Relaxed structures: InBi

A uniaxial stress strained InBi along [0001]. Positive strain is tensile. The atoms and the rest of the lattice relaxed, so that the only stress is the imposed one.

InBi (P-6m2), relaxed in PBEsol (VASP):
{"group": "P-6m2", "cell": {"a": 3.371, "c": 5.811}, "sites": [["Bi", "1d", "1/3", "2/3", 0.5], ["In", "1a", 0, 0, 0]]}

InBi (P-6m2), relaxed in r2SCAN+D3(BJ) (VASP) (doubtful: it relaxed to a cell whose proportions differ from the given one's by over 8%):
{"group": "P-6m2", "cell": {"a": 3.459, "c": 5.537}, "sites": [["Bi", "1d", "1/3", "2/3", 0.5], ["In", "1a", 0, 0, 0]]}

InBi (P-6m2), relaxed in TM (VASP) (doubtful: it relaxed to a cell whose proportions differ from the given one's by over 8%):
{"group": "P-6m2", "cell": {"a": 3.432, "c": 5.46}, "sites": [["Bi", "1d", "1/3", "2/3", 0.5], ["In", "1a", 0, 0, 0]]}

InBi (P-6m2), -2% uniaxial strain along [0001], relaxed in r2SCAN (our DFT code) (doubtful):
{"group": "P-6m2", "cell": {"a": 3.422, "c": 5.823}, "sites": [["Bi", "1d", "1/3", "2/3", 0.5], ["In", "1a", 0, 0, 0]]}

InBi (P-6m2), -2% uniaxial strain along [0001], relaxed in PBEsol (VASP):
{"group": "P-6m2", "cell": {"a": 3.397, "c": 5.697}, "sites": [["Bi", "1d", "1/3", "2/3", 0.5], ["In", "1a", 0, 0, 0]]}

InBi (P-6m2), -2% uniaxial strain along [0001], relaxed in r2SCAN+D3(BJ) (VASP) (doubtful: the k-mesh, or the interpolation on it, may be too coarse):
{"group": "P-6m2", "cell": {"a": 3.393, "c": 5.779}, "sites": [["Bi", "1d", "1/3", "2/3", 0.5], ["In", "1a", 0, 0, 0]]}

InBi (P-6m2), -2% uniaxial strain along [0001], relaxed in TM (VASP) (doubtful: it relaxed to a cell whose proportions differ from the given one's by over 8%):
{"group": "P-6m2", "cell": {"a": 3.449, "c": 5.357}, "sites": [["Bi", "1d", "1/3", "2/3", 0.5], ["In", "1a", 0, 0, 0]]}

InBi (P-6m2), -2% uniaxial strain along [0001], relaxed in HSE06 (our DFT code):
{"group": "P-6m2", "cell": {"a": 3.479, "c": 5.498}, "sites": [["Bi", "1d", "1/3", "2/3", 0.5], ["In", "1a", 0, 0, 0]]}

InBi (P-6m2), -1% uniaxial strain along [0001], relaxed in r2SCAN (our DFT code) (doubtful):
{"group": "P-6m2", "cell": {"a": 3.409, "c": 5.883}, "sites": [["Bi", "1d", "1/3", "2/3", 0.5], ["In", "1a", 0, 0, 0]]}

InBi (P-6m2), -1% uniaxial strain along [0001], relaxed in PBEsol (VASP):
{"group": "P-6m2", "cell": {"a": 3.382, "c": 5.755}, "sites": [["Bi", "1d", "1/3", "2/3", 0.5], ["In", "1a", 0, 0, 0]]}

InBi (P-6m2), -1% uniaxial strain along [0001], relaxed in r2SCAN+D3(BJ) (VASP) (doubtful: the k-mesh, or the interpolation on it, may be too coarse):
{"group": "P-6m2", "cell": {"a": 3.38, "c": 5.838}, "sites": [["Bi", "1d", "1/3", "2/3", 0.5], ["In", "1a", 0, 0, 0]]}

InBi (P-6m2), -1% uniaxial strain along [0001], relaxed in TM (VASP) (doubtful: it relaxed to a cell whose proportions differ from the given one's by over 8%):
{"group": "P-6m2", "cell": {"a": 3.439, "c": 5.412}, "sites": [["Bi", "1d", "1/3", "2/3", 0.5], ["In", "1a", 0, 0, 0]]}

InBi (P-6m2), -1% uniaxial strain along [0001], relaxed in HSE06 (our DFT code):
{"group": "P-6m2", "cell": {"a": 3.474, "c": 5.554}, "sites": [["Bi", "1d", "1/3", "2/3", 0.5], ["In", "1a", 0, 0, 0]]}

InBi (P-6m2), +1% uniaxial strain along [0001], relaxed in r2SCAN (our DFT code) (doubtful):
{"group": "P-6m2", "cell": {"a": 3.394, "c": 6.002}, "sites": [["Bi", "1d", "1/3", "2/3", 0.5], ["In", "1a", 0, 0, 0]]}

InBi (P-6m2), +1% uniaxial strain along [0001], relaxed in PBEsol (VASP):
{"group": "P-6m2", "cell": {"a": 3.364, "c": 5.871}, "sites": [["Bi", "1d", "1/3", "2/3", 0.5], ["In", "1a", 0, 0, 0]]}

InBi (P-6m2), +1% uniaxial strain along [0001], relaxed in r2SCAN+D3(BJ) (VASP) (doubtful: the k-mesh, or the interpolation on it, may be too coarse):
{"group": "P-6m2", "cell": {"a": 3.365, "c": 5.955}, "sites": [["Bi", "1d", "1/3", "2/3", 0.5], ["In", "1a", 0, 0, 0]]}

InBi (P-6m2), +1% uniaxial strain along [0001], relaxed in TM (VASP) (doubtful: it relaxed to a cell whose proportions differ from the given one's by over 8%):
{"group": "P-6m2", "cell": {"a": 3.42, "c": 5.521}, "sites": [["Bi", "1d", "1/3", "2/3", 0.5], ["In", "1a", 0, 0, 0]]}

InBi (P-6m2), +1% uniaxial strain along [0001], relaxed in HSE06 (our DFT code) (doubtful: it relaxed to a cell whose proportions differ from the given one's by over 8%):
{"group": "P-6m2", "cell": {"a": 3.464, "c": 5.666}, "sites": [["Bi", "1d", "1/3", "2/3", 0.5], ["In", "1a", 0, 0, 0]]}

InBi (P-6m2), +2% uniaxial strain along [0001], relaxed in r2SCAN (our DFT code) (doubtful):
{"group": "P-6m2", "cell": {"a": 3.387, "c": 6.061}, "sites": [["Bi", "1d", "1/3", "2/3", 0.5], ["In", "1a", 0, 0, 0]]}

InBi (P-6m2), +2% uniaxial strain along [0001], relaxed in PBEsol (VASP):
{"group": "P-6m2", "cell": {"a": 3.358, "c": 5.929}, "sites": [["Bi", "1d", "1/3", "2/3", 0.5], ["In", "1a", 0, 0, 0]]}

InBi (P-6m2), +2% uniaxial strain along [0001], relaxed in r2SCAN+D3(BJ) (VASP) (doubtful: the k-mesh, or the interpolation on it, may be too coarse):
{"group": "P-6m2", "cell": {"a": 3.359, "c": 6.014}, "sites": [["Bi", "1d", "1/3", "2/3", 0.5], ["In", "1a", 0, 0, 0]]}

InBi (P-6m2), +2% uniaxial strain along [0001], relaxed in TM (VASP) (doubtful: it relaxed to a cell whose proportions differ from the given one's by over 8%):
{"group": "P-6m2", "cell": {"a": 3.411, "c": 5.576}, "sites": [["Bi", "1d", "1/3", "2/3", 0.5], ["In", "1a", 0, 0, 0]]}

InBi (P-6m2), +2% uniaxial strain along [0001], relaxed in HSE06 (our DFT code) (doubtful: it relaxed to a cell whose proportions differ from the given one's by over 8%):
{"group": "P-6m2", "cell": {"a": 3.456, "c": 5.722}, "sites": [["Bi", "1d", "1/3", "2/3", 0.5], ["In", "1a", 0, 0, 0]]}

InBi (P-6m2), +2% uniaxial strain along [0001], other dimensions held, relaxed in r2SCAN (our DFT code) (doubtful):
{"group": "P-6m2", "cell": {"a": 3.401, "c": 6.061}, "sites": [["Bi", "1d", "1/3", "2/3", 0.5], ["In", "1a", 0, 0, 0]]}

InBi (P-6m2), +2% uniaxial strain along [0001], other dimensions held, relaxed in PBEsol (VASP):
{"group": "P-6m2", "cell": {"a": 3.371, "c": 5.929}, "sites": [["Bi", "1d", "1/3", "2/3", 0.5], ["In", "1a", 0, 0, 0]]}

InBi (P-6m2), +2% uniaxial strain along [0001], other dimensions held, relaxed in r2SCAN+D3(BJ) (VASP) (doubtful: the k-mesh, or the interpolation on it, may be too coarse):
{"group": "P-6m2", "cell": {"a": 3.372, "c": 6.014}, "sites": [["Bi", "1d", "1/3", "2/3", 0.5], ["In", "1a", 0, 0, 0]]}

InBi (P-6m2), +2% uniaxial strain along [0001], other dimensions held, relaxed in TM (VASP) (doubtful: it relaxed to a cell whose proportions differ from the given one's by over 8%):
{"group": "P-6m2", "cell": {"a": 3.426, "c": 5.576}, "sites": [["Bi", "1d", "1/3", "2/3", 0.5], ["In", "1a", 0, 0, 0]]}

InBi (P-6m2), +2% uniaxial strain along [0001], other dimensions held, relaxed in HSE06 (our DFT code) (doubtful: it relaxed to a cell whose proportions differ from the given one's by over 8%):
{"group": "P-6m2", "cell": {"a": 3.469, "c": 5.722}, "sites": [["Bi", "1d", "1/3", "2/3", 0.5], ["In", "1a", 0, 0, 0]]}
